Relaxed structures from a DFT study of interstitial Ti in WO3 (P21/c)

They can include metastable forms and reference structures, such as a clean host or a free molecule. Learned potentials proposed many of the starting structures, and made any amorphous part.

A periodic cell (O48TiW16, charge +4), relaxed in r2SCAN:
65
Lattice="0 -10.3897 0 10.5708 0 0.0118 5.0934 -5.1948 7.7434" pbc="T T T"
O 4.089 -6.858 0.013
O 9.411 -6.877 0.021
O 1.379 -3.426 0.015
O 1.332 -8.298 0.12
O 3.961 -1.68 0.088
O 9.274 -1.588 0.056
Ti 0.843 -6.453 0.378
O 2.254 -5.577 1.381
O 10.389 -5.043 1.535
O 2.408 -10.584 1.633
O 10.317 -10.143 1.644
O 7.733 -5.353 1.611
O 4.993 -4.935 1.632
W 6.512 -3.975 1.619
O 7.662 -10.51 1.685
O 4.982 -10.157 1.687
W 6.451 -9.075 1.665
W 1.225 -3.73 1.726
W 1.264 -9.228 1.815
O 10.776 -7.418 2.125
W 3.995 -11.755 2.222
W 9.043 -11.672 2.176
O 5.472 -7.523 2.217
W 3.889 -6.556 2.192
O 8.033 -2.755 2.19
O 5.486 -2.356 2.2
O 10.693 -2.387 2.194
O 2.84 -7.998 2.26
O 8.048 -7.967 2.255
W 9.101 -6.526 2.277
O 2.827 -2.815 2.256
O 11.772 -9.355 3.77
O 6.554 -4.259 3.776
O 11.819 -4.327 3.801
O 3.917 -11.323 3.942
O 9.157 -11.288 3.871
O 6.435 -9.509 3.895
O 3.856 -6.076 3.874
O 9.085 -6.089 3.955
O 10.298 -13.188 5.458
O 5.005 -13.143 5.478
O 7.704 -12.834 5.522
O 12.921 -7.59 5.529
W 11.629 -4.008 5.522
W 6.485 -3.781 5.453
O 12.902 -12.828 5.63
W 6.411 -9.093 5.587
W 11.729 -8.929 5.551
O 4.944 -8.029 5.606
O 10.228 -7.969 5.555
O 7.613 -7.664 5.552
W 14.231 -11.7 5.984
O 10.728 -10.584 6.007
O 10.581 -5.435 6.035
W 9.211 -11.591 6.062
O 8.019 -10.228 6.111
O 13.314 -10.177 6.063
W 8.967 -6.468 6.133
W 14.454 -6.372 6.097
O 5.367 -5.332 6.071
O 13.24 -5.012 6.085
O 7.9 -5.027 6.2
O 5.541 -10.725 6.408
O 11.623 -13.942 7.706
O 11.696 -8.737 7.66

A periodic cell (O48TiW16, charge +4), relaxed in r2SCAN:
65
Lattice="0 -10.3897 0 10.5708 0 0.0118 5.0934 -5.1948 7.7434" pbc="T T T"
O 9.326 -6.781 0.093
O 3.984 -1.681 0.07
O 9.275 -1.742 0.059
O 2.463 -10.576 1.621
O 7.663 -10.618 1.583
W 6.485 -9.123 1.634
O 2.418 -5.386 1.58
O 7.645 -5.421 1.575
W 1.385 -3.915 1.571
O 5.019 -10.169 1.666
O 10.369 -10.216 1.694
W 1.446 -9.119 1.668
O 5.006 -4.941 1.654
O 10.283 -4.863 1.732
W 6.604 -3.985 1.658
W 9.255 -6.636 2.038
W 9.218 -11.529 2.12
O 2.823 -7.947 2.134
W 4 -11.776 2.23
O 8.089 -7.994 2.186
O 5.49 -7.568 2.168
W 4 -6.479 2.17
O 2.778 -2.788 2.196
O 10.744 -7.57 2.253
O 10.659 -2.493 2.349
O 5.509 -2.346 2.25
O 8.223 -2.983 2.444
Ti 9.652 -3.861 3.465
O 9.159 -5.709 3.736
O 9.085 -11.233 3.833
O 6.56 -9.483 3.754
O 11.826 -9.412 3.809
O 6.437 -4.287 3.84
O 11.673 -4.312 3.843
O 3.852 -11.35 3.925
O 3.905 -6.158 3.873
O 10.047 -13.333 5.171
O 7.674 -7.637 5.421
O 7.557 -12.835 5.506
W 6.603 -9.077 5.454
W 11.698 -8.981 5.506
O 4.988 -8.05 5.51
O 10.211 -7.946 5.476
O 12.908 -7.622 5.543
W 6.373 -3.811 5.531
O 4.85 -13.213 5.557
O 12.853 -12.811 5.565
W 11.915 -3.938 5.617
W 9.168 -11.696 6.002
O 5.347 -10.578 6.016
O 10.626 -10.621 5.981
O 7.957 -10.284 6.042
O 13.249 -5.065 5.988
W 14.418 -11.549 6.057
O 13.221 -10.226 6.09
W 14.528 -6.62 6.08
W 9.103 -6.394 6.136
O 5.294 -5.421 6.108
O 10.59 -5.363 6.118
O 7.883 -5.072 6.095
O 6.462 -8.694 7.633
O 6.388 -13.924 7.718
O 11.643 -13.925 7.654
O 9.164 -12.107 7.696
O 11.706 -8.694 7.72

A periodic cell (O120TiW40, charge +4), relaxed in r2SCAN:
161
Lattice="5.0934 -10.3897 7.7434 -10.3788 -5.1948 -7.7494 5.4774 -10.3897 -7.7316" pbc="T T T"
W -3.599 -14.411 -13.815
O -1.004 -16.598 -11.552
O -3.682 -14.594 -11.649
O -6.254 -11.367 -11.548
W 1.559 -14.223 -9.952
O -0.021 -18.431 -9.887
O -2.583 -18.028 -9.939
W -3.727 -14.191 -9.941
O -5.269 -13.208 -9.904
O 0.038 -13.207 -9.899
O -2.556 -12.809 -9.886
O -2.206 -20.656 -9.45
W -0.991 -22.107 -9.388
W -1.06 -16.8 -9.387
O -4.84 -15.806 -9.435
O 0.459 -15.807 -9.417
O -2.246 -15.429 -9.435
W -6.308 -11.591 -9.385
W -1.027 -11.603 -9.389
O -4.796 -10.596 -9.366
O -7.493 -10.225 -9.437
O -2.195 -10.23 -9.393
O 1.518 -19.151 -7.764
O -3.744 -13.971 -7.766
O 1.513 -13.949 -7.771
O -1.122 -22.458 -7.679
O -1.113 -17.187 -7.674
O -6.402 -12.035 -7.69
O 4.188 -12.011 -7.692
O -3.708 -8.712 -7.74
O -6.373 -6.837 -7.678
O -1.044 -11.983 -7.627
W 1.491 -19.507 -6.055
O 2.627 -15.797 -6.105
O 5.212 -15.387 -6.064
W -3.869 -14.402 -6.07
W 1.561 -14.355 -6.072
O -2.686 -10.616 -6.118
O 2.615 -10.586 -6.079
O -5.343 -10.185 -6.083
W -3.822 -9.212 -6.058
W 1.618 -9.107 -6.109
O -5.378 -4.994 -6.054
O 2.61 -20.97 -6.024
O -0.059 -20.557 -6.028
O -2.66 -15.769 -6.022
O -0.052 -15.333 -6.01
O 5.214 -10.177 -6.045
O -7.949 -5.416 -6.04
O -0.086 -10.036 -5.945
O 0.38 -23.18 -5.557
O -2.274 -18.352 -5.585
O 2.984 -18.37 -5.565
O 3.002 -13.182 -5.576
O -4.883 -12.79 -5.559
O 5.687 -12.796 -5.557
W -1.132 -11.813 -5.633
O -7.567 -8.024 -5.57
W -1.178 -6.32 -5.605
O 2.978 -23.572 -5.515
W -1.06 -22.105 -5.516
O 0.377 -17.963 -5.542
W 4.187 -16.969 -5.533
W -1.074 -16.845 -5.532
O -2.27 -13.164 -5.467
O 0.394 -12.742 -5.508
W -6.427 -11.81 -5.539
W 4.202 -11.777 -5.549
O 2.961 -7.953 -5.526
O -4.841 -7.573 -5.518
W -6.402 -6.636 -5.517
O 0.288 -7.67 -5.365
O -2.133 -8.184 -5.243
Ti -0.705 -9.02 -4.275
O 1.424 -19.822 -3.884
O 6.716 -14.662 -3.914
O -3.869 -14.642 -3.927
O 1.444 -14.614 -3.925
O -1.193 -10.935 -3.941
O -3.931 -9.5 -3.898
O 1.303 -9.486 -3.884
O -1.279 -6.034 -3.879
O -3.878 -4.236 -3.931
O 4.082 -21.755 -3.791
O -1.194 -16.558 -3.814
O 4.09 -16.57 -3.833
O -6.464 -11.397 -3.835
O 4.101 -11.406 -3.834
O -0.329 -8.153 -2.548
W 6.65 -19.396 -2.252
O -0.175 -13.158 -2.261
O -2.744 -12.814 -2.263
O -2.813 -7.636 -2.253
W 1.38 -19.397 -2.182
O -0.148 -18.402 -2.159
O 5.136 -18.4 -2.183
O -2.754 -18.02 -2.176
O 2.544 -18.014 -2.189
O 7.822 -18.024 -2.221
W 6.78 -14.318 -2.2
W -3.862 -14.247 -2.221
W 1.335 -14.194 -2.224
O -5.426 -13.238 -2.163
O 2.511 -12.809 -2.177
W -3.97 -9.025 -2.204
O 2.482 -7.601 -2.196
W 1.364 -3.833 -2.223
O -0.153 -2.837 -2.182
O -2.744 -2.465 -2.188
O 5.137 -13.271 -2.142
W 1.531 -9.106 -2.094
O 2.886 -10.222 -1.785
O 0.288 -5.481 -1.766
O 5.57 -20.995 -1.684
O 8.151 -20.627 -1.713
O -5.009 -15.808 -1.715
O 0.255 -15.783 -1.698
O -2.409 -15.426 -1.682
O 2.857 -15.423 -1.666
W 4.169 -11.79 -1.7
O -2.45 -10.229 -1.673
W -1.249 -6.452 -1.72
O -2.415 -5.075 -1.667
W -1.235 -16.837 -1.643
W 4.028 -16.802 -1.632
O 5.544 -15.808 -1.649
W -1.268 -11.609 -1.625
O -5.031 -10.629 -1.629
O 0.234 -10.601 -1.626
O 6.651 -19.122 -0.064
O 1.265 -13.959 -0.051
O 1.271 -8.758 -0.095
O 1.329 -3.623 -0.059
O -3.919 -13.983 -0.042
O 6.666 -13.973 -0.035
O 3.975 -12.035 0.025
O -1.245 -6.913 -0.027
O 3.965 -17.261 0.083
O -1.346 -12.054 0.061
O 2.411 -10.598 1.633
W 1.265 -9.214 1.647
W 1.293 -4.021 1.645
O 2.352 -15.841 1.658
O 7.74 -15.788 1.688
O 5.075 -15.408 1.694
W 1.162 -14.306 1.662
W 6.737 -14.291 1.686
O -0.266 -10.188 1.676
O 5.015 -10.207 1.663
O 2.431 -5.417 1.686
O 2.776 -13.233 2.151
O 0.169 -12.766 2.169
O 5.452 -12.815 2.155
W 3.936 -11.837 2.188
W -1.404 -11.747 2.23
O 2.795 -8.011 2.166
O 0.201 -7.596 2.173
O 6.534 -14.604 3.803
O 1.215 -9.434 3.773
O 3.872 -11.413 3.887
W 3.852 -11.613 6.069

A periodic cell (O48TiW16, charge +4), relaxed in r2SCAN:
65
Lattice="0 -10.3897 0 10.5708 0 0.0118 5.0934 -5.1948 7.7434" pbc="T T T"
O 9.274 -1.55 0.023
O 3.949 -6.833 0.058
O 9.231 -6.743 0.081
O 4.027 -1.421 0.086
W 6.63 -9.054 1.608
O 2.264 -10.649 1.688
O 7.533 -10.646 1.699
W 1.33 -9.131 1.682
O 2.241 -5.388 1.653
O 7.599 -5.413 1.71
W 6.706 -3.865 1.707
W 1.135 -3.711 1.679
O 10.194 -10.076 1.763
O 4.911 -4.865 1.757
O 10.236 -4.883 1.774
O 4.864 -9.96 1.949
W 3.791 -6.216 1.909
O 8.046 -8.015 2.079
O 2.768 -2.801 2.07
O 8.117 -2.777 2.099
W 3.954 -11.713 2.188
W 9.165 -11.533 2.181
O 2.885 -8.132 2.222
O 5.435 -7.548 2.218
O 10.733 -7.523 2.199
W 9.28 -6.476 2.194
O 5.436 -2.311 2.195
O 10.709 -2.253 2.155
Ti 4.444 -8.482 3.489
O 11.796 -4.144 3.745
O 3.85 -6.483 3.75
O 6.471 -4.116 3.803
O 9.096 -11.357 3.925
O 3.794 -11.293 3.911
O 11.737 -9.365 3.852
O 6.292 -9.285 3.859
O 9.085 -6.208 3.913
O 4.743 -8.118 5.374
O 10.157 -13.255 5.543
W 11.828 -3.87 5.475
W 6.379 -3.759 5.523
O 4.84 -13.203 5.582
O 12.828 -12.781 5.574
O 7.527 -12.732 5.601
W 11.638 -8.955 5.567
O 10.092 -8.015 5.614
O 12.794 -7.572 5.606
W 6.597 -9.087 5.677
O 7.517 -7.558 5.661
O 5.341 -5.44 5.945
O 10.65 -5.391 5.95
O 13.28 -5.015 5.902
W 9.209 -11.782 6.003
O 10.58 -10.637 6.039
O 7.964 -10.187 5.956
W 14.427 -6.453 6.046
O 7.938 -4.952 6.023
W 14.36 -11.548 6.112
O 5.328 -10.586 6.067
O 13.185 -10.183 6.06
W 9.099 -6.323 6.086
O 11.637 -14.008 7.636
O 6.379 -13.961 7.717
O 11.628 -8.787 7.728
O 6.259 -8.715 7.657

A periodic cell (O48TiW16, charge +4), relaxed in r2SCAN:
65
Lattice="0 -10.3897 0 10.5708 0 0.0118 5.0934 -5.1948 7.7434" pbc="T T T"
O 1.344 -3.608 0.02
O 9.068 -1.485 0.018
O 9.325 -6.81 0.105
O 3.873 -6.679 0.053
Ti 1.994 -1.832 0.192
O 2.318 -10.7 1.49
O 4.962 -10.137 1.747
O 10.267 -10.104 1.702
W 6.557 -9.199 1.703
W 1.183 -9.085 1.684
O 7.665 -5.449 1.699
O 4.997 -4.965 1.705
W 6.519 -4.004 1.674
O 7.652 -10.627 1.842
O 10.222 -4.947 1.762
O 10.877 -2.21 1.783
O 2.342 -5.438 1.852
W 11.762 -4.096 1.931
O 2.778 -2.716 1.854
O 5.542 -7.556 2.042
W 9.219 -11.808 2.172
W 4.017 -11.703 2.241
O 2.856 -8.072 2.171
O 8.122 -8.073 2.152
O 10.763 -7.511 2.227
W 3.974 -6.643 2.182
W 9.133 -6.609 2.184
O 8.143 -2.856 2.169
O 5.472 -2.36 2.215
O 11.851 -9.469 3.83
O 6.481 -9.225 3.844
O 11.719 -3.941 3.807
O 9.315 -11.523 3.9
O 3.833 -11.434 3.949
O 3.992 -6.264 3.9
O 9.028 -6.252 3.949
O 6.518 -4.241 3.856
O 7.572 -12.753 5.542
O 12.84 -7.576 5.536
O 4.892 -13.258 5.643
W 11.939 -9.136 5.553
W 6.355 -9.018 5.582
O 10.18 -8.047 5.582
W 6.621 -3.891 5.569
W 11.734 -14.072 5.664
O 10.159 -13.236 5.741
O 12.82 -12.676 5.671
O 4.835 -8.05 5.67
O 7.99 -10.104 5.922
W 9.321 -6.51 5.891
O 13.275 -4.917 5.851
O 5.428 -10.632 6.036
O 13.342 -10.196 6.046
O 7.406 -7.449 5.982
O 10.715 -5.441 5.999
W 14.555 -11.752 6.115
W 9.1 -11.522 6.073
O 10.653 -10.6 6.061
W 14.369 -6.349 6.053
O 8.003 -4.988 6.074
O 5.416 -5.485 6.196
O 11.761 -14.103 7.699
O 6.389 -13.907 7.725
O 11.694 -8.797 7.717
O 9.003 -6.792 7.747

A periodic cell (O48TiW16, charge +4), relaxed in r2SCAN:
65
Lattice="0 -10.3897 0 10.5708 0 0.0118 5.0934 -5.1948 7.7434" pbc="T T T"
O 6.622 -8.679 0.018
O 6.428 -3.696 0.008
O 9.167 -6.764 0.064
O 4.092 -6.617 0.078
O 9.482 -1.416 0.095
O 4.991 -10.115 1.637
O 2.402 -10.641 1.669
O 7.637 -10.602 1.652
W 1.249 -9.208 1.677
W 6.405 -8.987 1.733
O 10.247 -4.951 1.702
W 11.684 -3.834 1.714
O 5.589 -2.178 1.743
O 7.631 -5.477 1.761
O 2.362 -5.353 1.776
W 6.556 -4.085 1.884
O 10.303 -10.135 1.952
O 2.817 -8.04 1.952
O 4.983 -4.928 1.992
O 8.117 -2.836 1.964
O 10.822 -7.521 2.091
W 9.284 -6.627 2.135
W 3.874 -11.742 2.175
W 9.049 -11.684 2.205
O 8.153 -8.01 2.232
O 5.448 -7.503 2.218
W 3.727 -6.498 2.221
O 2.851 -2.811 2.153
O 10.752 -2.335 2.217
O 11.921 -9.157 3.831
O 6.566 -3.898 3.821
O 8.941 -11.511 3.946
O 3.934 -11.415 3.887
O 6.481 -9.418 3.863
O 9.256 -6.172 3.936
O 11.74 -4.214 3.914
O 3.613 -6.378 3.972
O 4.802 -13.176 5.6
O 12.781 -12.673 5.604
W 6.461 -9.297 5.614
W 11.674 -9.16 5.561
O 7.479 -7.493 5.556
W 11.81 -4.001 5.644
W 6.25 -3.82 5.621
O 10.176 -13.223 5.704
O 4.86 -8.037 5.659
O 10.641 -10.593 5.761
O 10.278 -7.901 5.803
W 8.827 -6.383 5.777
O 5.364 -5.403 5.771
O 7.48 -12.715 5.851
O 5.336 -10.664 6.01
O 8.019 -10.103 6.027
O 7.973 -4.86 6.023
W 9.071 -11.836 6.077
W 14.205 -11.644 6.074
O 13.309 -10.037 6.054
O 12.688 -7.419 6.137
W 14.411 -6.619 6.097
O 13.332 -4.886 6.054
O 10.734 -5.477 6.246
Ti 11.016 -7.033 7.547
O 6.216 -14.143 7.673
O 6.351 -8.772 7.713
O 9.151 -6.791 7.655

A periodic cell (O48TiW16, charge +4), relaxed in HSE06:
65
Lattice="0 -10.3897 0 10.5708 0 0.0118 5.0934 -5.1948 7.7434" pbc="T T T"
O 9.316 -6.714 0.097
O 9.276 -1.701 0.059
O 3.966 -1.626 0.069
O 7.686 -10.596 1.614
W 6.482 -9.129 1.633
O 2.446 -5.356 1.622
O 7.656 -5.405 1.604
W 1.392 -3.918 1.574
O 2.495 -10.533 1.688
O 5.048 -10.189 1.699
O 10.394 -10.233 1.727
W 1.448 -9.106 1.675
O 5.032 -4.961 1.682
W 6.61 -3.983 1.668
O 10.298 -4.852 1.756
W 9.243 -6.629 2.043
W 9.224 -11.523 2.118
O 2.798 -7.903 2.093
O 5.476 -7.59 2.129
W 3.997 -11.779 2.233
O 8.072 -7.968 2.168
O 10.717 -7.583 2.214
W 4.011 -6.476 2.167
O 2.749 -2.751 2.168
O 5.489 -2.364 2.204
O 10.648 -2.51 2.339
O 8.235 -2.989 2.44
Ti 9.678 -3.856 3.435
O 9.172 -5.706 3.711
O 9.087 -11.27 3.825
O 6.553 -9.437 3.756
O 11.811 -9.351 3.815
O 11.65 -4.28 3.839
O 6.417 -4.242 3.847
O 3.868 -11.407 3.924
O 3.924 -6.213 3.865
O 10.05 -13.321 5.161
O 7.707 -7.678 5.448
O 7.574 -12.869 5.542
W 6.62 -9.092 5.457
W 11.701 -8.977 5.51
O 10.238 -7.92 5.522
W 6.37 -3.81 5.535
O 4.87 -13.183 5.608
O 12.864 -12.847 5.605
O 5.024 -8.027 5.561
O 12.939 -7.658 5.578
W 11.913 -3.951 5.617
O 10.597 -10.605 5.943
O 13.21 -5.103 5.938
W 9.177 -11.71 5.985
O 5.313 -10.551 5.99
O 7.927 -10.329 5.993
O 13.186 -10.263 6.037
O 7.844 -5.108 6.046
W 14.418 -11.548 6.067
W 14.535 -6.63 6.081
W 9.094 -6.392 6.14
O 5.251 -5.394 6.081
O 10.551 -5.341 6.095
O 6.472 -8.749 7.638
O 6.392 -13.98 7.726
O 11.635 -13.974 7.653
O 9.181 -12.072 7.677
O 11.712 -8.733 7.733

A periodic cell (O48TiW16, charge +3, net moment 1 μB), relaxed in HSE06:
65
Lattice="0 -10.3897 0 10.5708 0 0.0118 5.0934 -5.1948 7.7434" pbc="T T T"
O 1.388 -3.452 0.013
O 9.294 -1.53 0.041
O 1.296 -8.295 0.113
O 3.947 -1.641 0.077
Ti 0.795 -6.43 0.441
O 2.232 -5.564 1.382
O 10.382 -5.091 1.523
O 2.444 -10.532 1.649
W 6.5 -3.892 1.623
O 7.736 -10.481 1.73
O 5.073 -10.22 1.728
O 10.388 -10.182 1.705
W 6.539 -9.047 1.669
O 7.725 -5.336 1.667
O 5.017 -5.003 1.692
W 1.29 -3.713 1.724
W 1.29 -9.164 1.796
O 10.724 -7.437 2.08
O 7.97 -2.718 2.105
W 9.08 -11.663 2.174
W 4.003 -11.645 2.212
O 2.802 -7.963 2.212
O 8.025 -7.922 2.236
O 5.418 -7.597 2.209
W 3.934 -6.532 2.189
O 2.762 -2.767 2.235
O 10.643 -2.461 2.152
O 5.381 -2.443 2.16
W 9.067 -6.448 2.278
O 11.782 -9.284 3.777
O 11.792 -4.314 3.803
O 6.574 -4.215 3.796
O 9.159 -11.373 3.877
O 3.937 -11.332 3.942
O 6.431 -9.497 3.932
O 3.862 -6.127 3.88
O 9.08 -6.093 3.963
O 10.334 -13.174 5.502
O 5.031 -13.119 5.478
W 11.731 -8.933 5.539
W 11.624 -4.029 5.52
W 6.493 -3.776 5.461
O 7.734 -12.866 5.559
O 12.934 -12.875 5.631
W 6.407 -9.115 5.614
O 4.971 -8.012 5.634
O 10.255 -7.939 5.575
O 7.64 -7.707 5.587
O 12.951 -7.632 5.589
W 14.232 -11.725 5.976
O 10.703 -10.566 5.959
O 13.285 -10.226 6.014
O 10.548 -5.415 6.021
O 5.338 -5.304 6.039
O 13.212 -5.051 6.037
W 9.214 -11.597 6.058
O 8.009 -10.257 6.077
W 8.954 -6.483 6.126
W 14.459 -6.378 6.085
O 7.864 -5.063 6.171
O 5.526 -10.713 6.429
O 11.656 -13.985 7.71
O 14.48 -12.062 7.742
O 9.197 -12.02 7.745
O 11.659 -8.791 7.655

A periodic cell (O48TiW16, charge +4), relaxed in DD-RSH-CAM:
65
Lattice="0 -10.3897 0 10.5708 0 0.0118 5.0934 -5.1948 7.7434" pbc="T T T"
O 6.633 -3.562 0.013
O 9.3 -6.659 0.086
O 9.294 -1.673 0.061
O 3.932 -1.571 0.07
O 7.717 -10.572 1.634
W 6.481 -9.13 1.635
O 7.656 -5.396 1.625
W 1.402 -3.914 1.571
O 5.085 -10.217 1.728
W 1.457 -9.091 1.681
O 2.473 -5.323 1.668
O 5.056 -4.982 1.717
W 6.626 -3.978 1.68
O 2.523 -10.49 1.757
O 10.423 -10.253 1.765
O 10.329 -4.852 1.768
O 2.774 -7.86 2.04
W 9.233 -6.628 2.029
W 9.234 -11.512 2.113
O 8.059 -7.948 2.141
O 5.454 -7.615 2.085
O 2.726 -2.716 2.136
W 3.996 -11.78 2.235
O 10.692 -7.59 2.166
W 4.021 -6.468 2.165
O 5.457 -2.384 2.168
O 10.639 -2.524 2.325
O 8.24 -2.995 2.434
Ti 9.695 -3.859 3.41
O 9.178 -5.712 3.671
O 9.08 -11.299 3.808
O 6.554 -9.397 3.766
O 11.793 -9.274 3.823
O 3.88 -11.46 3.924
O 3.938 -6.267 3.852
O 11.632 -4.258 3.856
O 6.4 -4.189 3.86
O 10.045 -13.296 5.148
W 6.642 -9.113 5.462
W 11.704 -8.968 5.516
O 7.743 -7.721 5.482
W 6.362 -3.805 5.544
O 7.583 -12.905 5.582
O 12.878 -12.894 5.64
O 5.068 -7.994 5.609
O 10.274 -7.888 5.581
O 12.975 -7.698 5.621
W 11.915 -3.974 5.627
O 4.889 -13.153 5.656
O 10.562 -10.574 5.905
O 7.89 -10.373 5.949
O 13.17 -5.146 5.911
W 9.195 -11.726 5.963
O 5.265 -10.515 5.963
O 13.142 -10.307 5.988
O 7.806 -5.144 5.998
W 14.411 -11.544 6.063
W 14.551 -6.643 6.09
W 9.076 -6.388 6.146
O 5.205 -5.364 6.052
O 10.495 -5.306 6.076
O 9.203 -12.044 7.645
O 6.49 -8.794 7.641
O 6.396 -14.045 7.736
O 11.638 -14.025 7.663

A periodic cell (O48TiW16, charge +3, net moment 1 μB), relaxed in DD-RSH-CAM:
65
Lattice="0 -10.3897 0 10.5708 0 0.0118 5.0934 -5.1948 7.7434" pbc="T T T"
O 1.4 -3.482 0.025
O 9.303 -1.462 0.031
O 1.285 -8.312 0.136
O 3.937 -1.59 0.071
Ti 0.78 -6.43 0.469
O 2.223 -5.56 1.394
O 10.391 -5.113 1.533
W 6.485 -3.886 1.622
O 2.458 -10.506 1.684
O 10.416 -10.196 1.74
W 6.538 -9.045 1.675
O 7.742 -5.303 1.715
O 5.038 -5.021 1.722
W 1.294 -3.704 1.728
O 7.763 -10.454 1.792
O 5.096 -10.242 1.77
W 1.289 -9.16 1.801
O 10.701 -7.439 2.058
O 7.95 -2.686 2.05
O 5.356 -2.459 2.116
O 10.623 -2.487 2.107
W 9.077 -11.667 2.168
W 4.002 -11.637 2.208
O 2.787 -7.947 2.186
O 8.002 -7.892 2.196
O 5.392 -7.616 2.167
W 3.927 -6.536 2.177
O 2.742 -2.752 2.213
W 9.053 -6.441 2.28
O 11.781 -9.228 3.785
O 11.769 -4.281 3.805
O 6.584 -4.158 3.797
O 3.939 -11.382 3.931
O 9.169 -11.443 3.865
O 3.856 -6.167 3.858
O 6.406 -9.462 3.96
O 9.076 -6.137 3.96
O 5.078 -13.086 5.502
O 10.379 -13.147 5.541
W 11.736 -8.93 5.539
W 11.614 -4.036 5.514
W 6.505 -3.769 5.458
O 7.764 -12.9 5.6
W 6.394 -9.122 5.636
O 10.298 -7.907 5.611
O 7.676 -7.745 5.63
O 12.988 -7.676 5.634
O 12.974 -12.918 5.661
O 5.007 -7.976 5.67
O 10.681 -10.538 5.921
W 14.232 -11.747 5.972
W 9.219 -11.591 6.047
O 8 -10.288 6.032
O 13.27 -10.274 5.971
O 10.51 -5.383 5.982
O 5.303 -5.271 5.994
O 13.18 -5.089 5.991
W 8.939 -6.494 6.123
W 14.46 -6.368 6.079
O 7.834 -5.099 6.132
O 5.522 -10.683 6.438
O 11.66 -14.045 7.727
O 9.199 -11.966 7.73
O 14.491 -12.035 7.729
O 11.656 -8.851 7.661

A periodic cell (O48TiW16, charge +4), relaxed in HSE06:
65
Lattice="0 -10.3897 0 10.5708 0 0.0118 5.0934 -5.1948 7.7434" pbc="T T T"
O 6.541 -8.825 0.009
O 4.066 -6.83 0.035
O 9.386 -6.871 0.053
O 1.397 -3.485 0.06
O 3.917 -1.646 0.124
O 9.238 -1.544 0.082
O 1.306 -8.307 0.173
Ti 0.802 -6.449 0.444
O 2.242 -5.591 1.434
O 10.397 -5.1 1.565
W 6.48 -3.986 1.649
O 2.407 -10.559 1.71
O 10.33 -10.18 1.689
W 6.451 -9.075 1.709
O 7.737 -5.338 1.714
O 4.994 -4.965 1.68
O 7.673 -10.497 1.796
O 4.992 -10.188 1.752
W 1.233 -9.228 1.841
W 1.242 -3.731 1.766
O 10.746 -7.443 2.132
W 9.02 -11.699 2.207
O 5.447 -7.554 2.199
W 3.862 -6.578 2.215
O 7.987 -2.748 2.195
O 5.438 -2.388 2.182
O 10.652 -2.438 2.167
W 3.99 -11.733 2.253
O 2.822 -8.004 2.283
O 8.02 -7.958 2.261
W 9.077 -6.523 2.308
O 2.783 -2.799 2.278
O 11.734 -9.313 3.799
O 11.769 -4.318 3.827
O 6.52 -4.23 3.814
O 9.178 -11.373 3.897
O 3.857 -6.124 3.889
O 3.929 -11.38 3.972
O 6.385 -9.489 3.952
O 9.093 -6.15 3.985
O 10.318 -13.191 5.537
O 5.024 -13.132 5.543
W 11.604 -4.043 5.548
W 6.484 -3.792 5.484
O 7.72 -12.885 5.571
W 6.393 -9.12 5.639
W 11.729 -8.947 5.57
O 10.256 -7.96 5.637
O 7.637 -7.725 5.618
O 12.949 -7.65 5.586
O 12.92 -12.891 5.682
O 4.968 -8.016 5.688
W 14.219 -11.75 6.02
O 10.696 -10.577 6.012
O 13.284 -10.246 6.035
O 10.537 -5.431 6.049
W 9.208 -11.606 6.087
O 7.996 -10.279 6.079
W 14.444 -6.382 6.126
O 5.323 -5.313 6.091
O 13.201 -5.064 6.054
W 8.944 -6.503 6.166
O 7.859 -5.083 6.179
O 5.519 -10.721 6.464
O 11.701 -8.815 7.697

A periodic cell (O48TiW16, charge +4), relaxed in DD-RSH-CAM:
65
Lattice="0 -10.3897 0 10.5708 0 0.0118 5.0934 -5.1948 7.7434" pbc="T T T"
O 6.532 -8.879 0.024
O 4.076 -6.782 0.023
O 9.403 -6.848 0.041
O 1.402 -3.517 0.075
O 3.914 -1.602 0.117
O 9.248 -1.471 0.072
O 1.298 -8.308 0.208
Ti 0.782 -6.449 0.47
O 2.24 -5.596 1.444
O 10.409 -5.121 1.572
W 6.483 -3.986 1.647
O 2.424 -10.533 1.738
O 10.36 -10.191 1.728
W 6.442 -9.072 1.713
O 7.764 -5.3 1.746
O 5.028 -4.988 1.71
O 7.702 -10.454 1.85
O 5.016 -10.217 1.789
W 1.235 -3.723 1.769
W 1.241 -9.223 1.855
O 10.72 -7.44 2.114
O 7.959 -2.701 2.131
O 10.623 -2.46 2.123
O 5.399 -2.416 2.147
W 3.99 -11.735 2.249
W 9.015 -11.686 2.199
O 7.99 -7.924 2.221
O 5.417 -7.581 2.162
W 3.847 -6.575 2.2
O 2.815 -7.989 2.262
W 9.067 -6.522 2.309
O 2.753 -2.773 2.253
O 11.743 -9.254 3.807
O 11.747 -4.28 3.826
O 6.538 -4.17 3.812
O 9.178 -11.438 3.886
O 3.849 -6.155 3.866
O 3.935 -11.431 3.963
O 6.361 -9.458 3.983
O 9.082 -6.2 3.981
W 11.59 -4.052 5.543
W 6.497 -3.789 5.48
O 10.365 -13.159 5.572
O 5.073 -13.101 5.567
O 7.755 -12.924 5.616
W 11.735 -8.945 5.576
O 12.991 -7.695 5.634
O 12.96 -12.937 5.713
W 6.377 -9.134 5.662
O 5.005 -7.985 5.728
O 10.307 -7.922 5.668
O 7.676 -7.772 5.665
W 14.22 -11.773 6.013
O 10.671 -10.546 5.972
O 7.986 -10.31 6.038
O 13.271 -10.294 5.996
O 10.495 -5.398 6.007
O 5.287 -5.283 6.041
O 13.165 -5.103 6.01
W 9.21 -11.6 6.08
W 14.44 -6.373 6.121
O 7.824 -5.125 6.141
W 8.925 -6.519 6.163
O 5.523 -10.699 6.476
O 11.695 -8.868 7.7
